Relaxed structures: NbSSe

Sheets with different numbers of (0001) layers were taken from layered NbSSe, stacked as in the bulk. Each sheet stands free in vacuum, and its atoms and in-plane lattice relaxed.

NbSSe (P63mc), relaxed in PBE+D3(BJ) (VASP):
{"group": "P6_3mc", "cell": {"a": 3.361, "c": 11.898}, "sites": [["Nb", "2a", 0, 0, 0.2562], ["S", "2b", "1/3", "2/3", 0.3831], ["Se", "2b", "1/3", "2/3", 0.1107]]}

NbSSe (P63mc), relaxed in rev-vdW-DF2 (CP2K):
{"group": "P6_3mc", "cell": {"a": 3.406, "c": 12.303}, "sites": [["Nb", "2a", 0, 0, 0.2562], ["S", "2b", "1/3", "2/3", 0.3794], ["Se", "2b", "1/3", "2/3", 0.1143]]}

A sheet of NbSSe (P63mc), 1 layer, relaxed in rev-vdW-DF2 (CP2K):
3
Lattice="3.4069 0 0 -1.7034 2.9505 0 0 0 16.2405" pbc="T T F"
Se 0 1.967 6.488
Nb 0 0 8.235
S 0 1.967 9.749

A sheet of NbSSe (P63mc), 2 layers, relaxed in PBE+D3(BJ) (VASP):
6
Lattice="3.3672 0 0 -1.6836 2.916 0 0 0 22.1886" pbc="T T F"
Se 0 1.944 6.479
Nb 0 0 8.222
S 0 1.944 9.722
Se 1.684 0.972 12.465
Nb 0 0 14.19
S 1.684 0.972 15.709

A sheet of NbSSe (P63mc), 2 layers, relaxed in rev-vdW-DF2 (CP2K):
6
Lattice="3.4063 0 0 -1.7031 2.9499 0 0 0 22.1886" pbc="T T F"
Se 0 1.967 6.381
Nb 0 0 8.133
S 0 1.967 9.643
Se 1.703 0.983 12.542
Nb 0 0 14.284
S 1.703 0.983 15.805

A sheet of NbSSe (P63mc), 4 layers, relaxed in PBE+D3(BJ) (VASP):
12
Lattice="3.3639 0 0 -1.6819 2.9132 0 0 0 34.0848" pbc="T T F"
Se 0 1.942 6.466
Nb 0 0 8.211
S 0 1.942 9.713
Se 1.682 0.971 12.444
Nb 0 0 14.175
S 1.682 0.971 15.683
Se 0 1.942 18.405
Nb 0 0 20.134
S 0 1.942 21.643
Se 1.682 0.971 24.369
Nb 0 0 26.095
S 1.682 0.971 27.616

A sheet of NbSSe (P63mc), 4 layers, relaxed in rev-vdW-DF2 (CP2K):
12
Lattice="3.4062 0 0 -1.7031 2.9498 0 0 0 34.0848" pbc="T T F"
Se 0 1.967 6.17
Nb 0 0 7.923
S 0 1.967 9.433
Se 1.703 0.983 12.332
Nb 0 0 14.077
S 1.703 0.983 15.594
Se 0 1.967 18.49
Nb 0 0 20.235
S 0 1.967 21.751
Se 1.703 0.983 24.647
Nb 0 0 26.389
S 1.703 0.983 27.91
